Relaxed structures: MgZnF4

In MgZnF4, every Zn atom was replaced by Ca, Cu, Cd or Hg. Each began in the structure of MgZnF4, and the atoms and the lattice relaxed within its symmetry.

MgCdF4 (Cmmm), relaxed in PBE (VASP):
{"group": "Cmmm", "cell": {"a": 7.051, "b": 7.079, "c": 3.285}, "sites": [["Cd", "2a", 0, 0, 0], ["F", "4h", 0.218, 0, 0.5], ["F", "4i", 0, 0.3209, 0], ["Mg", "2c", 0, 0.5, 0.5]]}

MgCdF4 (Cmmm), held on the lattice of MgZnF4, relaxed in PBE (VASP):
{"group": "Cmmm", "cell": {"a": 6.702, "b": 6.725, "c": 3.134}, "sites": [["Cd", "2a", 0, 0, 0], ["F", "4g", 0.1799, 0.5, 0], ["F", "4j", 0, 0.2217, 0.5], ["Mg", "2c", 0, 0.5, 0.5]]}
